Relaxed structures from a DFT study of Zr on Ga's site in GaSb (F-43m)

They can include metastable forms and reference structures, such as a clean host or a free molecule. Learned potentials proposed many of the starting structures, and made any amorphous part.

A periodic cell (Ga63Sb64Zr, atomic moments summing to 0.6 μB), relaxed in r2SCAN+rVV10:
128
Lattice="-12.2093 0 12.2093 0 12.2093 12.2093 -12.2093 12.2093 0" pbc="T T T"
Ga -6.1 3.066 3.062
Ga -9.157 6.114 3.053
Sb -10.68 10.714 4.548
Sb -4.574 4.597 4.584
Sb -7.635 7.652 4.575
Sb -13.727 13.746 4.551
Ga -3.055 3.041 6.091
Ga -9.149 3.064 6.111
Ga -0.019 6.049 6.056
Ga -12.209 6.096 6.12
Ga -6.116 6.113 6.094
Ga -15.263 9.152 6.113
Ga -9.179 9.174 6.087
Ga -3.061 9.157 6.108
Ga -12.22 12.207 6.085
Ga -6.117 12.191 6.091
Sb -7.626 4.596 7.636
Sb -10.686 7.642 7.63
Sb -4.584 7.638 7.625
Sb -13.736 10.689 7.629
Sb -7.639 10.683 7.63
Sb -16.793 13.732 7.625
Sb -10.686 13.729 7.623
Sb -13.739 16.781 7.63
Ga -3.067 6.108 9.14
Ga -6.103 9.157 9.147
Ga -12.21 3.03 9.212
Ga -6.117 3.041 9.153
Ga -15.253 6.102 9.165
Ga -9.161 6.117 9.159
Ga -18.306 9.152 9.156
Ga -12.215 9.16 9.157
Ga -15.265 12.207 9.154
Ga -9.16 12.211 9.16
Ga -12.206 15.252 9.153
Ga -6.09 15.265 9.176
Ga -9.12 18.281 9.181
Sb -10.66 4.582 10.695
Sb -13.731 7.634 10.687
Sb -7.625 7.642 10.687
Sb -16.789 10.688 10.683
Sb -10.682 10.684 10.686
Sb -4.599 10.695 10.712
Sb -19.865 13.745 10.692
Sb -13.734 13.734 10.683
Sb -7.63 13.737 10.687
Sb -16.786 16.78 10.678
Sb -10.687 16.784 10.687
Sb -13.731 19.852 10.684
Zr -1.406 10.739 10.801
Ga -15.209 3.028 12.208
Ga -6.151 6.049 12.188
Ga -18.299 6.096 12.21
Ga -12.211 6.093 12.207
Ga -15.261 9.16 12.204
Ga -9.161 9.155 12.216
Ga -18.331 12.207 12.2
Ga -12.208 12.207 12.211
Ga -15.262 15.252 12.211
Ga -9.153 15.264 12.221
Ga -12.183 18.324 12.235
Ga -6.104 12.245 12.255
Ga -21.464 15.175 12.272
Ga -15.366 21.325 12.372
Sb -23.141 13.543 13.488
Sb -16.789 7.642 13.733
Sb -10.682 7.623 13.736
Sb -19.869 10.714 13.738
Sb -13.732 10.683 13.737
Sb -7.632 10.685 13.74
Sb -16.791 13.73 13.732
Sb -10.68 13.733 13.738
Sb -19.875 16.738 13.724
Sb -13.73 16.784 13.732
Sb -7.628 16.795 13.74
Sb -10.676 19.865 13.744
Sb -13.647 22.984 13.683
Sb -13.724 4.582 13.757
Sb -4.56 13.757 13.753
Sb -16.853 19.744 13.79
Ga -18.331 9.174 15.241
Ga -21.474 12.312 15.153
Ga -24.355 15.178 15.164
Ga -15.254 24.397 15.249
Ga -15.26 6.118 15.258
Ga -12.201 9.155 15.257
Ga -6.117 9.162 15.278
Ga -15.256 12.211 15.259
Ga -9.149 12.215 15.27
Ga -18.325 15.246 15.266
Ga -12.197 15.263 15.266
Ga -21.371 18.285 15.254
Ga -15.237 18.283 15.297
Ga -12.23 21.385 15.255
Sb -13.731 7.642 16.793
Sb -16.786 10.683 16.779
Sb -10.679 10.685 16.787
Sb -19.865 13.71 16.761
Sb -13.731 13.737 16.79
Sb -7.626 13.746 16.793
Sb -22.902 16.739 16.752
Sb -16.792 16.768 16.798
Sb -10.679 16.795 16.792
Sb -19.845 19.82 16.78
Sb -13.732 19.845 16.797
Sb -16.783 22.887 16.788
Ga -9.138 9.162 18.298
Ga -12.164 12.244 18.317
Ga -6.108 12.204 18.311
Ga -21.36 15.245 18.301
Ga -15.243 15.267 18.327
Ga -18.309 18.31 18.319
Sb -13.702 10.689 19.823
Sb -16.794 13.732 19.833
Sb -19.828 16.766 19.835
Sb -22.832 19.741 19.77
Sb -16.783 19.833 19.845
Sb -19.84 22.887 19.845
Sb -10.666 13.757 19.862
Sb -13.723 16.772 19.873
Ga -24.248 21.317 21.262
Ga -15.198 12.404 21.432
Ga -21.378 24.397 21.376
Sb -16.756 16.771 22.905
Sb -19.831 19.844 22.896
Sb -22.944 22.979 22.98
Sb -13.453 13.683 23.175
Ga -21.373 21.383 24.4

A periodic cell (Ga63Sb64Zr, charge +1), relaxed in r2SCAN+rVV10:
128
Lattice="-12.2093 0 12.2093 0 12.2093 12.2093 -12.2093 12.2093 0" pbc="T T T"
Ga -6.104 6.104 0.001
Ga -15.241 12.205 3.041
Ga -6.105 3.058 3.057
Ga -9.156 6.103 3.053
Sb -10.678 10.712 4.547
Sb -4.577 4.581 4.577
Sb -7.638 7.64 4.569
Sb -13.711 13.752 4.553
Ga -6.106 0.001 6.104
Ga -3.056 3.037 6.089
Ga -9.153 3.057 6.104
Ga -12.208 6.103 6.106
Ga -6.125 6.099 6.084
Ga -0.026 6.067 6.061
Ga -3.079 9.136 6.087
Ga -15.262 9.158 6.11
Ga -9.18 9.165 6.082
Ga -12.219 12.207 6.088
Ga -6.149 12.191 6.06
Ga -9.161 15.258 6.097
Sb -7.631 4.58 7.631
Sb -10.688 7.636 7.625
Sb -4.595 7.621 7.613
Sb -13.735 10.687 7.628
Sb -7.648 10.685 7.623
Sb -16.79 13.734 7.628
Sb -10.689 13.732 7.62
Sb -13.738 16.777 7.624
Ga -9.173 6.101 9.147
Ga -3.081 6.092 9.127
Ga -6.122 9.138 9.128
Ga -12.203 3.046 9.184
Ga -6.119 3.038 9.153
Ga -15.258 6.109 9.161
Ga -18.308 9.158 9.158
Ga -12.216 9.16 9.153
Ga -21.378 12.206 9.177
Ga -15.266 12.208 9.153
Ga -9.169 12.214 9.153
Ga -12.213 15.252 9.152
Ga -6.115 15.284 9.185
Ga -9.138 18.297 9.179
Sb -10.664 4.57 10.707
Sb -13.734 7.634 10.684
Sb -7.645 7.632 10.678
Sb -16.79 10.687 10.683
Sb -10.686 10.683 10.678
Sb -4.589 10.681 10.676
Sb -13.737 13.73 10.68
Sb -7.635 13.731 10.681
Sb -19.865 13.752 10.706
Sb -16.792 16.778 10.679
Sb -10.69 16.78 10.68
Sb -13.743 19.83 10.672
Zr -1.426 10.798 10.793
Ga -15.232 3.043 12.212
Ga -12.215 6.1 12.204
Ga -6.148 6.067 12.182
Ga -15.266 9.159 12.203
Ga -9.168 9.161 12.208
Ga -18.33 12.208 12.2
Ga -12.213 12.207 12.206
Ga -6.101 12.238 12.236
Ga -15.266 15.252 12.206
Ga -9.158 15.262 12.216
Ga -12.188 18.316 12.229
Ga -21.45 15.188 12.294
Ga -15.32 21.312 12.362
Sb -23.11 13.55 13.523
Sb -16.792 7.636 13.73
Sb -10.686 7.627 13.732
Sb -19.871 10.711 13.738
Sb -13.739 10.683 13.732
Sb -7.635 10.683 13.73
Sb -16.797 13.733 13.729
Sb -10.687 13.731 13.732
Sb -4.562 13.747 13.745
Sb -19.867 16.762 13.731
Sb -13.737 16.78 13.726
Sb -7.629 16.786 13.735
Sb -10.676 19.849 13.741
Sb -13.612 23.007 13.675
Sb -13.709 4.568 13.752
Sb -16.859 19.771 13.784
Ga -15.27 6.099 15.244
Ga -18.335 9.166 15.239
Ga -15.265 12.214 15.249
Ga -21.465 12.299 15.162
Ga -24.332 15.19 15.182
Ga -9.16 6.102 15.256
Ga -12.21 9.16 15.25
Ga -6.118 9.182 15.283
Ga -9.156 12.218 15.263
Ga -18.32 15.26 15.257
Ga -12.203 15.262 15.261
Ga -15.239 18.297 15.279
Ga -12.215 21.378 15.251
Sb -19.878 13.731 16.748
Sb -13.739 7.631 16.773
Sb -16.793 10.685 16.771
Sb -10.688 10.682 16.783
Sb -13.736 13.73 16.783
Sb -7.629 13.737 16.788
Sb -22.893 16.764 16.761
Sb -16.792 16.784 16.787
Sb -10.683 16.786 16.788
Sb -19.841 19.833 16.785
Sb -13.735 19.849 16.786
Sb -16.774 22.898 16.786
Ga -9.136 9.181 18.3
Ga -12.184 12.236 18.318
Ga -15.234 15.283 18.304
Ga -18.309 18.317 18.318
Sb -13.741 10.678 19.83
Sb -16.855 13.787 19.774
Sb -19.84 16.783 19.833
Sb -22.844 19.771 19.769
Sb -16.785 19.838 19.842
Sb -10.673 13.746 19.854
Sb -13.727 16.783 19.86
Sb -19.842 22.896 19.854
Ga -15.303 12.377 21.322
Ga -24.264 21.314 21.307
Sb -16.767 16.784 22.901
Sb -19.842 19.849 22.893
Sb -13.59 13.675 23.032
Sb -22.957 23.012 23.014
Ga -21.38 21.379 24.41

A periodic cell (Ga63Sb64Zr, charge -1, atomic moments summing to 1.1 μB), relaxed in r2SCAN+rVV10:
128
Lattice="-12.2093 0 12.2093 0 12.2093 12.2093 -12.2093 12.2093 0" pbc="T T T"
Ga -9.161 6.116 3.048
Ga -6.098 3.057 3.051
Sb -10.682 10.702 4.542
Sb -13.726 13.752 4.541
Sb -4.575 4.587 4.576
Sb -7.633 7.644 4.573
Ga -3.047 3.043 6.089
Ga -9.156 3.058 6.11
Ga -12.216 6.11 6.106
Ga -6.112 6.111 6.096
Ga -0.01 6.076 6.068
Ga -15.265 9.158 6.106
Ga -9.177 9.178 6.083
Ga -3.058 9.162 6.106
Ga -12.22 12.213 6.072
Ga -6.137 12.205 6.073
Sb -7.631 4.588 7.632
Sb -10.683 7.638 7.624
Sb -4.583 7.635 7.625
Sb -13.735 10.692 7.622
Sb -7.637 10.682 7.625
Sb -16.793 13.74 7.624
Sb -10.691 13.735 7.614
Sb -13.74 16.787 7.625
Ga -3.061 6.112 9.148
Ga -12.217 9.161 9.15
Ga -15.269 12.211 9.15
Ga -9.163 12.218 9.147
Ga -6.119 3.045 9.161
Ga -15.263 6.106 9.155
Ga -9.175 6.105 9.16
Ga -18.313 9.158 9.154
Ga -6.105 9.16 9.151
Ga -12.21 15.261 9.15
Ga -6.112 15.28 9.168
Ga -9.146 18.31 9.165
Sb -10.68 4.567 10.692
Sb -13.737 7.633 10.681
Sb -7.636 7.633 10.676
Sb -16.794 10.692 10.684
Sb -10.682 10.684 10.676
Sb -4.616 10.699 10.701
Sb -13.738 13.735 10.68
Sb -7.636 13.738 10.681
Sb -19.873 13.753 10.69
Sb -16.793 16.788 10.678
Sb -10.686 16.787 10.683
Sb -13.724 19.813 10.693
Zr -1.46 10.778 10.751
Ga -18.314 6.111 12.204
Ga -12.213 6.099 12.205
Ga -6.144 6.075 12.2
Ga -15.269 9.161 12.202
Ga -9.16 9.16 12.209
Ga -18.344 12.215 12.2
Ga -12.212 12.207 12.207
Ga -6.108 12.248 12.242
Ga -15.267 15.262 12.209
Ga -9.157 15.267 12.211
Ga -12.182 18.321 12.237
Ga -21.471 15.179 12.287
Ga -15.283 21.351 12.358
Sb -23.127 13.514 13.495
Sb -13.726 4.565 13.735
Sb -16.792 7.637 13.735
Sb -10.684 7.63 13.733
Sb -19.874 10.701 13.735
Sb -13.741 10.684 13.736
Sb -7.635 10.688 13.734
Sb -16.8 13.735 13.729
Sb -10.685 13.734 13.733
Sb -4.554 13.751 13.742
Sb -19.879 16.754 13.721
Sb -13.735 16.787 13.732
Sb -7.628 16.793 13.736
Sb -10.675 19.868 13.742
Sb -13.577 23.05 13.665
Sb -16.836 19.797 13.76
Ga -15.256 6.103 15.243
Ga -18.333 9.178 15.241
Ga -21.471 12.301 15.156
Ga -24.337 15.178 15.154
Ga -12.248 21.398 15.233
Ga -15.232 24.386 15.231
Ga -9.161 6.097 15.258
Ga -12.21 9.16 15.259
Ga -6.114 9.17 15.275
Ga -15.269 12.217 15.258
Ga -9.154 12.216 15.265
Ga -18.331 15.261 15.258
Ga -12.208 15.268 15.263
Ga -15.254 18.309 15.273
Sb -19.878 13.723 16.749
Sb -22.907 16.756 16.748
Sb -13.742 7.633 16.782
Sb -16.792 10.683 16.782
Sb -10.684 10.688 16.784
Sb -13.735 13.739 16.784
Sb -7.626 13.74 16.791
Sb -16.792 16.784 16.782
Sb -10.682 16.794 16.79
Sb -19.844 19.837 16.784
Sb -13.735 19.85 16.783
Sb -16.779 22.897 16.782
Ga -9.145 9.17 18.307
Ga -12.175 12.249 18.312
Ga -21.371 15.262 18.295
Ga -15.25 15.28 18.309
Ga -18.315 18.313 18.313
Ga -18.315 24.412 18.314
Sb -13.715 10.701 19.803
Sb -16.83 13.769 19.798
Sb -19.847 16.784 19.834
Sb -13.728 16.785 19.85
Sb -22.871 19.8 19.796
Sb -16.79 19.838 19.838
Sb -10.672 13.752 19.863
Sb -19.846 22.898 19.85
Ga -15.275 12.372 21.351
Ga -12.239 15.242 21.4
Ga -24.265 21.361 21.353
Ga -21.396 24.389 21.398
Sb -16.782 16.788 22.897
Sb -19.846 19.851 22.893
Sb -13.555 13.678 23.067
Sb -22.961 23.068 23.064
Ga -15.229 15.241 24.381
Ga -21.396 21.4 24.378

A periodic cell (Ga63Sb64Zr, atomic moments summing to 0.6 μB), relaxed in r2SCAN+rVV10:
128
Lattice="-12.2093 0 12.2093 0 12.2093 12.2093 -12.2093 12.2093 0" pbc="T T T"
Ga -12.22 9.184 3.045
Ga -6.101 3.058 3.056
Ga -9.155 6.111 3.053
Sb -13.715 13.744 4.549
Sb -4.573 4.581 4.579
Sb -7.63 7.639 4.578
Sb -10.668 10.707 4.556
Ga -9.152 3.059 6.108
Ga -12.207 6.105 6.111
Ga -6.113 6.101 6.096
Ga -0.011 6.063 6.061
Ga -3.066 9.148 6.097
Ga -15.261 9.156 6.112
Ga -9.173 9.167 6.092
Ga -12.214 12.208 6.087
Ga -6.12 12.197 6.088
Ga -15.258 15.245 6.09
Sb -7.629 4.581 7.634
Sb -10.682 7.633 7.632
Sb -4.586 7.629 7.621
Sb -13.732 10.687 7.629
Sb -7.637 10.683 7.629
Sb -16.789 13.733 7.629
Sb -10.684 13.731 7.624
Sb -13.736 16.781 7.626
Ga -3.065 6.106 9.14
Ga -6.109 9.151 9.142
Ga -12.214 3.036 9.195
Ga -15.256 6.103 9.162
Ga -9.168 6.1 9.161
Ga -18.308 9.156 9.158
Ga -12.213 9.158 9.156
Ga -15.264 12.207 9.155
Ga -9.161 12.212 9.157
Ga -18.327 15.246 9.16
Ga -12.208 15.255 9.154
Ga -6.098 15.272 9.181
Ga -9.126 18.287 9.181
Sb -10.664 4.565 10.706
Sb -13.733 7.631 10.685
Sb -7.635 7.633 10.681
Sb -16.789 10.687 10.686
Sb -10.682 10.682 10.681
Sb -4.602 10.676 10.711
Sb -19.867 13.743 10.7
Sb -13.735 13.732 10.683
Sb -7.63 13.734 10.685
Sb -16.788 16.782 10.68
Sb -10.69 16.784 10.687
Sb -13.738 19.851 10.683
Zr -1.435 10.765 10.785
Ga -15.219 3.037 12.208
Ga -18.307 6.104 12.211
Ga -12.212 6.095 12.207
Ga -6.15 6.061 12.194
Ga -21.373 9.184 12.201
Ga -15.263 9.158 12.206
Ga -9.162 9.158 12.212
Ga -18.331 12.208 12.205
Ga -12.21 12.206 12.21
Ga -6.103 12.244 12.249
Ga -15.264 15.255 12.211
Ga -9.156 15.263 12.218
Ga -12.188 18.332 12.232
Ga -21.454 15.176 12.295
Ga -15.344 21.322 12.384
Sb -23.102 13.523 13.522
Sb -16.785 7.634 13.736
Sb -10.683 7.625 13.734
Sb -13.737 10.681 13.736
Sb -7.633 10.683 13.735
Sb -16.794 13.731 13.734
Sb -10.683 13.73 13.735
Sb -19.87 16.747 13.733
Sb -13.73 16.784 13.728
Sb -7.628 16.79 13.737
Sb -10.671 19.863 13.747
Sb -13.61 22.997 13.667
Sb -13.708 4.565 13.756
Sb -19.861 10.707 13.75
Sb -4.553 13.748 13.752
Sb -16.853 19.753 13.794
Ga -18.326 9.167 15.246
Ga -21.45 12.302 15.178
Ga -24.328 15.175 15.173
Ga -15.234 24.389 15.24
Ga -15.257 6.1 15.25
Ga -12.206 9.157 15.257
Ga -6.115 9.172 15.283
Ga -15.261 12.213 15.259
Ga -9.152 12.214 15.267
Ga -18.32 15.253 15.266
Ga -12.202 15.264 15.263
Ga -21.368 18.302 15.258
Ga -15.236 18.285 15.294
Sb -13.736 7.631 16.781
Sb -16.788 10.682 16.781
Sb -10.682 10.682 16.784
Sb -19.857 13.72 16.769
Sb -13.733 13.736 16.786
Sb -7.627 13.74 16.79
Sb -22.891 16.748 16.757
Sb -16.788 16.769 16.798
Sb -10.68 16.79 16.789
Sb -19.84 19.828 16.788
Sb -13.729 19.849 16.789
Sb -16.776 22.893 16.788
Ga -9.139 9.169 18.305
Ga -12.169 12.246 18.312
Ga -6.106 12.207 18.313
Ga -21.36 15.253 18.307
Ga -15.239 15.269 18.323
Ga -18.308 18.312 18.319
Sb -13.706 10.678 19.802
Sb -16.813 13.754 19.819
Sb -19.83 16.772 19.838
Sb -22.842 19.76 19.785
Sb -16.784 19.835 19.844
Sb -10.666 13.749 19.862
Sb -13.72 16.78 19.86
Sb -19.84 22.893 19.85
Ga -24.246 21.345 21.291
Ga -15.238 12.367 21.375
Ga -21.388 24.39 21.391
Sb -16.764 16.779 22.907
Sb -19.839 19.849 22.898
Sb -22.955 23.013 23.032
Sb -13.533 13.688 23.094

A periodic cell (Ga26Sb27Zr, charge +1), relaxed in r2SCAN+rVV10:
54
Lattice="9.157 0 -9.157 0 9.157 -9.157 9.157 9.157 0" pbc="T T T"
Ga 15.223 15.267 -18.236
Sb 10.322 10.36 -17.172
Sb 13.626 13.644 -16.849
Sb 16.697 16.723 -16.515
Sb 13.641 10.701 -13.862
Sb 10.661 13.651 -13.867
Sb 16.759 13.716 -13.759
Sb 13.719 16.746 -13.771
Sb 10.719 7.677 -13.716
Sb 7.653 10.73 -13.689
Ga 15.23 9.289 -12.271
Ga 12.189 12.216 -12.256
Ga 9.274 15.268 -12.271
Ga 6.122 6.114 -12.223
Ga 12.278 6.168 -12.197
Ga 9.17 9.167 -12.195
Sb 10.984 16.719 -10.782
Sb 10.724 4.63 -10.696
Sb 7.648 7.628 -10.703
Sb 13.796 7.714 -10.658
Sb 4.653 10.728 -10.693
Sb 10.697 10.711 -10.688
Sb 16.764 10.878 -10.73
Sb 13.748 13.712 -10.741
Sb 7.718 13.844 -10.626
Ga 9.177 6.124 -9.173
Ga 6.149 9.162 -9.182
Ga 6.075 3.152 -9.111
Ga 3.2 6.051 -9.11
Ga 12.224 9.206 -9.142
Ga 9.204 12.232 -9.135
Sb 10.692 7.661 -7.65
Sb 7.656 4.632 -7.621
Sb 4.635 7.676 -7.622
Sb 7.648 10.709 -7.649
Sb 13.745 10.73 -7.621
Sb 10.718 13.775 -7.625
Ga 9.133 2.901 -6.274
Ga 2.909 9.192 -6.282
Ga 12.189 6.081 -6.161
Ga 6.084 12.218 -6.159
Ga 3.091 3.114 -6.09
Ga 6.157 6.169 -6.064
Ga 9.198 9.209 -6.121
Ga 6.032 0.1 -5.992
Ga 0.07 6.06 -5.997
Sb 4.622 4.639 -4.569
Sb 10.715 10.731 -4.594
Sb 7.691 7.714 -4.542
Ga 3.179 0.098 -3.145
Ga 0.062 3.153 -3.111
Ga 6.165 3.174 -3.022
Zr 8.505 8.391 -0.675
Ga 2.903 2.889 -0.059

A periodic cell (Ga26Sb27Zr, charge +1), relaxed in HSE06:
54
Lattice="9.157 0 -9.157 0 9.157 -9.157 9.157 9.157 0" pbc="T T T"
Ga 12.108 12.133 -18.269
Ga 15.187 15.222 -18.128
Sb 10.427 10.506 -17.042
Sb 16.873 16.884 -16.807
Sb 13.659 13.651 -16.731
Ga 12.086 9.252 -15.385
Ga 9.203 12.135 -15.362
Ga 9.157 6.109 -15.237
Ga 6.122 9.178 -15.234
Ga 15.309 12.23 -15.218
Sb 10.691 7.689 -13.751
Sb 13.673 10.706 -13.798
Sb 10.742 13.651 -13.812
Sb 7.662 10.724 -13.727
Sb 16.817 13.737 -13.675
Sb 13.77 16.792 -13.701
Ga 9.353 15.222 -12.277
Ga 6.143 6.12 -12.169
Ga 12.219 6.15 -12.226
Ga 3.082 9.178 -12.19
Ga 9.166 9.177 -12.201
Ga 15.298 9.457 -12.174
Ga 12.254 12.23 -12.161
Ga 9.191 3.046 -12.134
Sb 10.726 4.628 -10.654
Sb 7.654 7.667 -10.66
Sb 13.785 7.669 -10.668
Sb 10.699 10.701 -10.675
Sb 13.792 13.738 -10.65
Sb 7.643 13.766 -10.672
Sb 4.588 10.724 -10.65
Sb 10.666 16.888 -10.594
Sb 17.058 10.623 -10.408
Ga 3.073 6.112 -9.152
Ga 6.175 3.046 -9.12
Ga 9.17 6.127 -9.143
Ga 6.115 9.177 -9.147
Ga 12.233 9.2 -9.117
Ga 9.196 12.223 -9.116
Sb 7.66 4.627 -7.588
Sb 4.565 7.689 -7.62
Sb 10.697 7.654 -7.617
Sb 7.641 10.699 -7.613
Sb 13.767 10.709 -7.603
Sb 10.7 13.765 -7.61
Ga 3.06 3.064 -6.092
Ga 6.089 6.148 -6.093
Ga 12.231 6.152 -6.083
Ga 9.197 9.197 -6.077
Sb 4.576 4.617 -4.581
Sb 7.65 7.664 -4.525
Sb 10.708 10.708 -4.541
Ga 6.084 3.075 -3.073
Zr 7.8 7.72 -1.354

A periodic cell (Ga26Sb27Zr, charge -1, net moment 2 μB), relaxed in HSE06:
54
Lattice="9.157 0 -9.157 0 9.157 -9.157 9.157 9.157 0" pbc="T T T"
Ga 12.095 12.11 -18.261
Ga 15.216 15.227 -18.138
Sb 10.388 10.46 -17.087
Sb 13.661 13.657 -16.76
Sb 16.883 16.903 -16.806
Ga 12.084 9.276 -15.389
Ga 9.212 12.113 -15.378
Ga 18.284 15.283 -15.255
Ga 6.129 9.148 -15.246
Ga 15.279 12.219 -15.226
Ga 12.226 15.273 -15.237
Sb 10.696 7.673 -13.756
Sb 13.694 10.675 -13.775
Sb 10.698 13.663 -13.801
Sb 7.644 10.725 -13.732
Sb 16.814 13.731 -13.695
Sb 13.757 16.795 -13.71
Ga 6.13 6.108 -12.182
Ga 12.233 6.17 -12.198
Ga 3.07 9.151 -12.176
Ga 9.166 9.176 -12.213
Ga 12.242 12.222 -12.195
Ga 9.341 15.245 -12.237
Ga 9.163 3.047 -12.134
Ga 15.326 9.417 -12.148
Sb 10.726 4.618 -10.668
Sb 7.652 7.656 -10.664
Sb 4.589 10.725 -10.667
Sb 10.703 10.695 -10.669
Sb 13.772 13.732 -10.658
Sb 13.769 7.69 -10.643
Sb 7.671 13.745 -10.636
Sb 10.668 16.923 -10.566
Sb 17.074 10.652 -10.393
Ga 6.174 3.046 -9.153
Ga 3.059 6.128 -9.186
Ga 9.173 6.114 -9.139
Ga 6.106 9.174 -9.145
Ga 12.241 9.2 -9.109
Ga 9.208 12.218 -9.108
Sb 7.644 4.615 -7.59
Sb 4.561 7.673 -7.616
Sb 10.704 7.653 -7.611
Sb 7.649 10.695 -7.61
Sb 13.774 10.722 -7.596
Sb 10.708 13.779 -7.606
Ga 3.077 3.088 -6.079
Ga 6.116 6.169 -6.08
Ga 9.211 9.202 -6.072
Sb 4.601 4.634 -4.556
Sb 7.671 7.693 -4.548
Sb 10.721 10.723 -4.534
Ga 6.121 3.096 -3.037
Zr 7.773 7.745 -1.381

A periodic cell (Ga26Sb27Zr, charge -2, net moment 1 μB), relaxed in HSE06:
54
Lattice="9.157 0 -9.157 0 9.157 -9.157 9.157 9.157 0" pbc="T T T"
Ga 12.113 12.128 -18.244
Ga 15.256 15.381 -18.12
Sb 10.387 10.447 -17.095
Sb 13.746 13.705 -16.813
Sb 17.063 17.114 -16.781
Ga 12.09 9.281 -15.369
Ga 9.189 12.087 -15.391
Ga 6.127 9.144 -15.261
Ga 12.276 15.26 -15.284
Ga 18.258 15.316 -15.265
Ga 15.284 12.22 -15.231
Sb 10.79 13.587 -13.884
Sb 13.757 10.636 -13.753
Sb 10.696 7.662 -13.75
Sb 7.623 10.72 -13.726
Sb 16.812 13.741 -13.701
Sb 13.744 16.804 -13.712
Ga 9.4 15.136 -12.337
Ga 6.114 6.106 -12.185
Ga 12.213 6.167 -12.181
Ga 9.162 9.172 -12.217
Ga 12.277 12.177 -12.199
Ga 6.133 12.267 -12.174
Ga 12.185 18.285 -12.166
Ga 9.139 3.041 -12.13
Ga 15.3 9.362 -12.05
Sb 10.712 4.603 -10.667
Sb 7.642 7.652 -10.662
Sb 4.575 10.727 -10.674
Sb 10.69 10.701 -10.668
Sb 7.76 13.785 -10.733
Sb 13.644 7.747 -10.627
Sb 13.764 13.724 -10.649
Sb 10.582 16.829 -10.633
Sb 17.135 10.642 -10.344
Ga 6.175 3.018 -9.16
Ga 12.193 15.291 -9.192
Ga 9.167 6.105 -9.134
Ga 6.094 9.18 -9.144
Ga 12.187 9.226 -9.067
Ga 9.189 12.241 -9.137
Sb 7.624 4.608 -7.59
Sb 10.683 7.645 -7.585
Sb 4.556 7.666 -7.614
Sb 7.655 10.697 -7.615
Sb 13.75 10.739 -7.578
Sb 10.684 13.787 -7.605
Ga 3.055 3.11 -6.066
Ga 6.123 6.176 -6.061
Ga 9.184 9.179 -6.048
Sb 4.595 4.641 -4.537
Sb 7.729 7.623 -4.507
Sb 10.702 10.724 -4.534
Zr 7.676 7.726 -1.364

A periodic cell (Ga26Sb27Zr, net moment 1 μB), relaxed in HSE06:
54
Lattice="9.157 0 -9.157 0 9.157 -9.157 9.157 9.157 0" pbc="T T T"
Ga 12.102 12.12 -18.269
Ga 15.156 15.227 -18.129
Sb 10.406 10.489 -17.062
Sb 16.857 16.87 -16.803
Sb 13.662 13.63 -16.732
Ga 12.095 9.29 -15.376
Ga 9.2 12.123 -15.369
Ga 9.151 6.127 -15.238
Ga 6.116 9.161 -15.245
Ga 15.3 12.209 -15.207
Ga 12.236 15.282 -15.24
Sb 10.702 7.691 -13.754
Sb 13.717 10.667 -13.759
Sb 10.746 13.627 -13.814
Sb 7.647 10.721 -13.73
Sb 16.813 13.741 -13.688
Sb 13.76 16.793 -13.706
Ga 9.354 15.218 -12.313
Ga 6.136 6.118 -12.176
Ga 12.22 6.161 -12.216
Ga 3.068 9.162 -12.191
Ga 9.166 9.177 -12.208
Ga 12.267 12.206 -12.172
Ga 9.18 3.056 -12.141
Ga 15.346 9.412 -12.117
Sb 10.728 4.624 -10.661
Sb 7.653 7.665 -10.661
Sb 4.586 10.721 -10.664
Sb 10.694 10.703 -10.67
Sb 13.78 13.742 -10.657
Sb 7.65 13.79 -10.668
Sb 13.756 7.672 -10.64
Sb 10.667 16.865 -10.612
Sb 17.091 10.668 -10.374
Ga 3.075 6.126 -9.159
Ga 6.167 3.054 -9.132
Ga 9.172 6.122 -9.141
Ga 6.107 9.176 -9.146
Ga 12.226 9.204 -9.104
Ga 9.192 12.238 -9.123
Sb 7.65 4.625 -7.586
Sb 10.702 7.648 -7.607
Sb 4.56 7.691 -7.61
Sb 7.646 10.701 -7.618
Sb 13.763 10.723 -7.597
Sb 10.698 13.784 -7.613
Ga 3.061 3.088 -6.091
Ga 6.096 6.16 -6.09
Ga 9.207 9.203 -6.08
Sb 4.583 4.629 -4.57
Sb 7.679 7.662 -4.548
Sb 10.715 10.723 -4.544
Ga 6.1 3.091 -3.056
Zr 7.798 7.72 -1.361

A periodic cell (Ga26Sb27Zr, charge -3), relaxed in HSE06:
54
Lattice="9.157 0 -9.157 0 9.157 -9.157 9.157 9.157 0" pbc="T T T"
Ga 12.143 12.161 -18.241
Ga 15.338 15.391 -18.037
Sb 10.438 10.432 -17.121
Sb 13.784 13.722 -16.792
Sb 17.1 17.278 -16.769
Ga 9.204 12.05 -15.417
Ga 12.115 9.293 -15.343
Ga 12.29 15.258 -15.296
Ga 18.195 15.373 -15.302
Ga 15.283 12.214 -15.202
Sb 10.876 13.509 -13.936
Sb 10.697 7.656 -13.757
Sb 13.805 10.612 -13.701
Sb 7.62 10.712 -13.734
Sb 16.816 13.756 -13.701
Sb 13.723 16.805 -13.694
Ga 9.47 15.061 -12.427
Ga 6.103 6.099 -12.179
Ga 12.217 6.186 -12.172
Ga 9.164 9.164 -12.225
Ga 12.305 12.142 -12.181
Ga 9.094 3.025 -12.115
Ga 15.339 9.353 -12.007
Sb 7.767 13.839 -10.845
Sb 10.714 4.596 -10.685
Sb 7.64 7.648 -10.658
Sb 4.581 10.743 -10.686
Sb 10.666 10.708 -10.664
Sb 10.552 16.786 -10.692
Sb 13.639 7.712 -10.557
Sb 13.756 13.723 -10.629
Sb 17.177 10.655 -10.255
Ga 9.133 12.286 -9.187
Ga 12.172 15.306 -9.188
Ga 6.165 3.004 -9.143
Ga 9.17 6.086 -9.139
Ga 6.088 9.185 -9.145
Ga 12.155 9.212 -9.069
Sb 7.629 4.592 -7.589
Sb 10.662 7.634 -7.571
Sb 4.564 7.66 -7.605
Sb 7.649 10.712 -7.619
Sb 13.711 10.742 -7.577
Sb 10.632 13.809 -7.618
Ga 6.093 0.004 -6.091
Ga 3.014 3.132 -6.083
Ga 6.141 6.164 -6.061
Ga 9.148 9.161 -6.035
Sb 4.577 4.645 -4.553
Sb 7.775 7.545 -4.488
Sb 10.669 10.738 -4.545
Ga 6.138 3.116 -3.051
Ga 12.157 9.149 -3.009
Zr 7.61 7.726 -1.357
